Sn3Ge5Si4 (P3m1)

The starting structure is that of Ge (P6_3/mmc), with 1/3 of the Ge replaced by Si and 1/4 of the Ge replaced by Sn in one ordered arrangement.

Method
PBEsol: plane-wave DFT (VASP), gave the structure
PET-MAD-S 1.6: machine-learned potential, relaxed for itself

Computing times, on virtual CPUs of a shared Intel Xeon server
Method | k-points | One run
PBEsol (VASP) | 8×8×1 | 4.1 min on 1 CPU
HSE06 (VASP) | 4×4×1 | 4.9 min on 2 CPUs
PET-MAD-S 1.6 | n/a | under 1 s on 1 CPU
One run is the wall time to compute the 12-atom cell from scratch, at fixed geometry with those k-points, plus any analysis of its bands, orbitals and charges, which differs between methods.

Structure
{"space_group": "P3m1 (No. 156)", "abc_angstrom": [4.083, 4.083, 20.36], "angles": [90, 90, 120], "sites": [["Si", "1a", 0, 0, 0.9786], ["Si", "1b", 0.3333, 0.6667, 0.8037], ["Si", "1a", 0, 0, 0.6487], ["Si", "1b", 0.3333, 0.6667, 0.0115], ["Ge", "1b", 0.3333, 0.6667, 0.6851], ["Ge", "1b", 0.3333, 0.6667, 0.491], ["Ge", "1a", 0, 0, 0.53], ["Ge", "1a", 0, 0, 0.31], ["Ge", "1a", 0, 0, 0.1905], ["Sn", "1a", 0, 0, 0.8506], ["Sn", "1b", 0.3333, 0.6667, 0.3612], ["Sn", "1b", 0.3333, 0.6667, 0.1393]]}

Properties
Property | PBEsol | PET-MAD-S 1.6
Formation energy (eV/atom) | 0.112 | 0.112
Volume per atom (Å³) | 24.50 | 24.83
Bulk modulus (GPa) | n/a | 62

It has no band gap in PBEsol.

Stability
At 0 K, PET-MAD-S 1.6 finds no imaginary vibration in a supercell of 48 atoms. In PBEsol it is unstable against its elements.